Relaxed structures: ScAl2N3

In ScAl2N3, every Al atom was replaced by B or Ga. Each began in the structure of ScAl2N3, and the atoms and the lattice relaxed within its symmetry.

ScB2N3 (Amm2), unstable to distortion according to a learned potential, relaxed in HSE06 (VASP):
{"group": "Amm2", "cell": {"a": 5.01, "b": 2.704, "c": 18.266}, "sites": [["B", "2a", 0, 0, 0.7765], ["B", "2b", 0.5, 0, 0.2731], ["B", "2b", 0.5, 0, 0.581], ["B", "2b", 0.5, 0, 0.884], ["N", "2a", 0, 0, 0.2363], ["N", "2a", 0, 0, 0.5441], ["N", "2a", 0, 0, 0.855], ["N", "2b", 0.5, 0, 0.0973], ["N", "2b", 0.5, 0, 0.4147], ["N", "2b", 0.5, 0, 0.79], ["Sc", "2a", 0, 0, 0.1172], ["Sc", "2a", 0, 0, 0.4308]]}

ScB2N3 (Amm2), unstable to distortion according to a learned potential, relaxed in PBEsol (VASP):
{"group": "Amm2", "cell": {"a": 4.781, "b": 2.712, "c": 18.326}, "sites": [["B", "2a", 0, 0, 0.7774], ["B", "2b", 0.5, 0, 0.2697], ["B", "2b", 0.5, 0, 0.5779], ["B", "2b", 0.5, 0, 0.8832], ["N", "2a", 0, 0, 0.2369], ["N", "2a", 0, 0, 0.5445], ["N", "2a", 0, 0, 0.8558], ["N", "2b", 0.5, 0, 0.0978], ["N", "2b", 0.5, 0, 0.4158], ["N", "2b", 0.5, 0, 0.7913], ["Sc", "2a", 0, 0, 0.1179], ["Sc", "2a", 0, 0, 0.4318]]}

ScB2N3 (Amm2), unstable to distortion according to a learned potential, relaxed in r2SCAN (VASP):
{"group": "Amm2", "cell": {"a": 5.061, "b": 2.703, "c": 18.337}, "sites": [["B", "2a", 0, 0, 0.7757], ["B", "2b", 0.5, 0, 0.272], ["B", "2b", 0.5, 0, 0.5835], ["B", "2b", 0.5, 0, 0.8854], ["N", "2a", 0, 0, 0.2358], ["N", "2a", 0, 0, 0.5436], ["N", "2a", 0, 0, 0.8543], ["N", "2b", 0.5, 0, 0.0988], ["N", "2b", 0.5, 0, 0.4147], ["N", "2b", 0.5, 0, 0.7887], ["Sc", "2a", 0, 0, 0.1172], ["Sc", "2a", 0, 0, 0.4303]]}

ScGa2N3 (Amm2), unstable to distortion according to a learned potential, relaxed in PBEsol (VASP):
{"group": "Amm2", "cell": {"a": 4.522, "b": 3.435, "c": 18.151}, "sites": [["Ga", "2a", 0, 0, 0.7781], ["Ga", "2b", 0.5, 0, 0.2241], ["Ga", "2b", 0.5, 0, 0.5552], ["Ga", "2b", 0.5, 0, 0.8867], ["N", "2a", 0, 0, 0.2284], ["N", "2a", 0, 0, 0.5547], ["N", "2a", 0, 0, 0.8822], ["N", "2b", 0.5, 0, 0.1125], ["N", "2b", 0.5, 0, 0.4442], ["N", "2b", 0.5, 0, 0.7778], ["Sc", "2a", 0, 0, 0.1144], ["Sc", "2a", 0, 0, 0.4418]]}

ScGa2N3 (Amm2), unstable to distortion according to a learned potential, relaxed in r2SCAN (VASP):
{"group": "Amm2", "cell": {"a": 4.527, "b": 3.451, "c": 18.216}, "sites": [["Ga", "2a", 0, 0, 0.7781], ["Ga", "2b", 0.5, 0, 0.2243], ["Ga", "2b", 0.5, 0, 0.5552], ["Ga", "2b", 0.5, 0, 0.8864], ["N", "2a", 0, 0, 0.2287], ["N", "2a", 0, 0, 0.5548], ["N", "2a", 0, 0, 0.882], ["N", "2b", 0.5, 0, 0.1127], ["N", "2b", 0.5, 0, 0.444], ["N", "2b", 0.5, 0, 0.7776], ["Sc", "2a", 0, 0, 0.1145], ["Sc", "2a", 0, 0, 0.4417]]}

ScGa2N3 (Amm2), held on the lattice of ScAl2N3, relaxed in HSE06 (VASP):
{"group": "Amm2", "cell": {"a": 4.298, "b": 3.408, "c": 18.011}, "sites": [["Ga", "2a", 0, 0, 0.7778], ["Ga", "2b", 0.5, 0, 0.2244], ["Ga", "2b", 0.5, 0, 0.5552], ["Ga", "2b", 0.5, 0, 0.8863], ["N", "2a", 0, 0, 0.2286], ["N", "2a", 0, 0, 0.5547], ["N", "2a", 0, 0, 0.8819], ["N", "2b", 0.5, 0, 0.113], ["N", "2b", 0.5, 0, 0.4441], ["N", "2b", 0.5, 0, 0.7775], ["Sc", "2a", 0, 0, 0.1146], ["Sc", "2a", 0, 0, 0.4419]]}

ScGa2N3 (Amm2), held on the lattice of ScAl2N3, relaxed in PBEsol (VASP):
{"group": "Amm2", "cell": {"a": 4.292, "b": 3.41, "c": 18.025}, "sites": [["Ga", "2a", 0, 0, 0.2222], ["Ga", "2b", 0.5, 0, 0.1133], ["Ga", "2b", 0.5, 0, 0.4449], ["Ga", "2b", 0.5, 0, 0.776], ["N", "2a", 0, 0, 0.118], ["N", "2a", 0, 0, 0.4453], ["N", "2a", 0, 0, 0.7716], ["N", "2b", 0.5, 0, 0.2223], ["N", "2b", 0.5, 0, 0.5557], ["N", "2b", 0.5, 0, 0.8873], ["Sc", "2a", 0, 0, 0.5581], ["Sc", "2a", 0, 0, 0.8854]]}

ScGa2N3 (Amm2), held on the lattice of ScAl2N3, relaxed in r2SCAN (VASP):
{"group": "Amm2", "cell": {"a": 4.305, "b": 3.411, "c": 18.04}, "sites": [["Ga", "2a", 0, 0, 0.2222], ["Ga", "2b", 0.5, 0, 0.1136], ["Ga", "2b", 0.5, 0, 0.4448], ["Ga", "2b", 0.5, 0, 0.7758], ["N", "2a", 0, 0, 0.1182], ["N", "2a", 0, 0, 0.4453], ["N", "2a", 0, 0, 0.7713], ["N", "2b", 0.5, 0, 0.2225], ["N", "2b", 0.5, 0, 0.5558], ["N", "2b", 0.5, 0, 0.8871], ["Sc", "2a", 0, 0, 0.5582], ["Sc", "2a", 0, 0, 0.8853]]}
